Relaxed structures: MgFe2O4

In MgFe2O4, every Mg atom was replaced by Zn, Sr or Cd. Each began in the structure of MgFe2O4, and the atoms and the lattice relaxed within its symmetry.

MgFe2O4 (Imma), spin-polarized, relaxed in HSE06:
{"group": "Imma", "cell": {"a": 5.912, "b": 5.916, "c": 8.35}, "sites": [["Fe", "4d", 0.25, 0.25, 0.75], ["Fe", "4e", 0, 0.25, 0.3809], ["Mg", "4a", 0, 0, 0], ["O", "8h", 0, 0.0132, 0.7512], ["O", "8i", 0.2417, 0.25, 0.9879]]}

MgFe2O4 (Imma), spin-polarized, relaxed in PBEsol:
{"group": "Imma", "cell": {"a": 5.815, "b": 5.947, "c": 8.201}, "sites": [["Fe", "4d", 0.25, 0.25, 0.75], ["Fe", "4e", 0, 0.25, 0.3781], ["Mg", "4a", 0, 0, 0], ["O", "8h", 0, 0.0111, 0.7477], ["O", "8i", 0.2421, 0.25, 0.9837]]}

MgFe2O4 (Imma), spin-polarized, relaxed in r2SCAN:
{"group": "Imma", "cell": {"a": 5.892, "b": 5.925, "c": 8.328}, "sites": [["Fe", "4d", 0.25, 0.25, 0.75], ["Fe", "4e", 0, 0.25, 0.3797], ["Mg", "4a", 0, 0, 0], ["O", "8h", 0, 0.0125, 0.7507], ["O", "8i", 0.2415, 0.25, 0.9874]]}

ZnFe2O4 (Imma), spin-polarized, relaxed in HSE06:
{"group": "Imma", "cell": {"a": 5.917, "b": 5.939, "c": 8.441}, "sites": [["Fe", "4b", 0, 0, 0.5], ["Fe", "4e", 0, 0.25, 0.1313], ["O", "8h", 0, 0.0053, 0.7365], ["O", "8i", 0.2358, 0.25, 0.4976], ["Zn", "4d", 0.25, 0.25, 0.75]]}

ZnFe2O4 (Imma), spin-polarized, relaxed in PBEsol:
{"group": "Imma", "cell": {"a": 5.829, "b": 5.901, "c": 8.351}, "sites": [["Fe", "4c", 0.25, 0.25, 0.25], ["Fe", "4e", 0, 0.25, 0.6215], ["O", "8h", 0, 0.0122, 0.2555], ["O", "8i", 0.2437, 0.25, 0.0156], ["Zn", "4a", 0, 0, 0]]}

ZnFe2O4 (Imma), spin-polarized, relaxed in r2SCAN:
{"group": "Imma", "cell": {"a": 5.91, "b": 5.912, "c": 8.425}, "sites": [["Fe", "4c", 0.25, 0.25, 0.25], ["Fe", "4e", 0, 0.25, 0.6199], ["O", "8h", 0, 0.0134, 0.2526], ["O", "8i", 0.2437, 0.25, 0.0135], ["Zn", "4a", 0, 0, 0]]}

SrFe2O4 (Imma), spin-polarized, unstable to distortion according to a learned potential, relaxed in PBEsol (doubtful: two programs disagree under PBEsol):
{"group": "Imma", "cell": {"a": 6.258, "b": 6.332, "c": 8.726}, "sites": [["Fe", "4d", 0.25, 0.25, 0.75], ["Fe", "4e", 0, 0.25, 0.3918], ["O", "8h", 0, 0.002, 0.7278], ["O", "8i", 0.2233, 0.25, 0.5329], ["Sr", "4a", 0, 0, 0]]}

SrFe2O4 (Imma), spin-polarized, unstable to distortion according to a learned potential, relaxed in r2SCAN (doubtful: two programs disagree under PBEsol):
{"group": "Imma", "cell": {"a": 6.307, "b": 6.35, "c": 8.867}, "sites": [["Fe", "4b", 0, 0, 0.5], ["Fe", "4e", 0, 0.25, 0.1428], ["O", "8h", 0, 0.0262, 0.281], ["O", "8i", 0.2424, 0.25, 0.481], ["Sr", "4d", 0.25, 0.25, 0.75]]}

CdFe2O4 (Imma), spin-polarized, relaxed in PBEsol:
{"group": "Imma", "cell": {"a": 6.051, "b": 6.07, "c": 8.634}, "sites": [["Cd", "4d", 0.25, 0.25, 0.75], ["Fe", "4b", 0, 0, 0.5], ["Fe", "4e", 0, 0.25, 0.1327], ["O", "8h", 0, 0.0169, 0.2741], ["O", "8i", 0.2388, 0.25, 0.4868]]}

CdFe2O4 (Imma), spin-polarized, relaxed in r2SCAN:
{"group": "Imma", "cell": {"a": 6.064, "b": 6.138, "c": 8.723}, "sites": [["Cd", "4d", 0.25, 0.25, 0.75], ["Fe", "4a", 0, 0, 0], ["Fe", "4e", 0, 0.25, 0.3658], ["O", "8h", 0, 0.0159, 0.2274], ["O", "8i", 0.2364, 0.25, 0.0108]]}

CdFe2O4 (Imma), held on the lattice of MgFe2O4, spin-polarized, relaxed in HSE06 (doubtful: two programs disagree under PBEsol):
{"group": "Imma", "cell": {"a": 5.913, "b": 5.916, "c": 8.348}, "sites": [["Cd", "4a", 0, 0, 0], ["Fe", "4d", 0.25, 0.25, 0.75], ["Fe", "4e", 0, 0.25, 0.3794], ["O", "8h", 0, 0.017, 0.7387], ["O", "8i", 0.2352, 0.25, 0.5191]]}

CdFe2O4 (Imma), held on the lattice of MgFe2O4, spin-polarized, relaxed in PBEsol (doubtful: two programs disagree under PBEsol):
{"group": "Imma", "cell": {"a": 5.815, "b": 5.947, "c": 8.201}, "sites": [["Cd", "4a", 0, 0, 0], ["Fe", "4d", 0.25, 0.25, 0.75], ["Fe", "4e", 0, 0.25, 0.3748], ["O", "8h", 0, 0.0157, 0.7338], ["O", "8i", 0.2337, 0.25, 0.5204]]}

CdFe2O4 (Imma), held on the lattice of MgFe2O4, spin-polarized, relaxed in r2SCAN (doubtful: two programs disagree under PBEsol):
{"group": "Imma", "cell": {"a": 5.892, "b": 5.925, "c": 8.328}, "sites": [["Cd", "4a", 0, 0, 0], ["Fe", "4d", 0.25, 0.25, 0.75], ["Fe", "4e", 0, 0.25, 0.3774], ["O", "8h", 0, 0.0165, 0.7378], ["O", "8i", 0.2341, 0.25, 0.519]]}
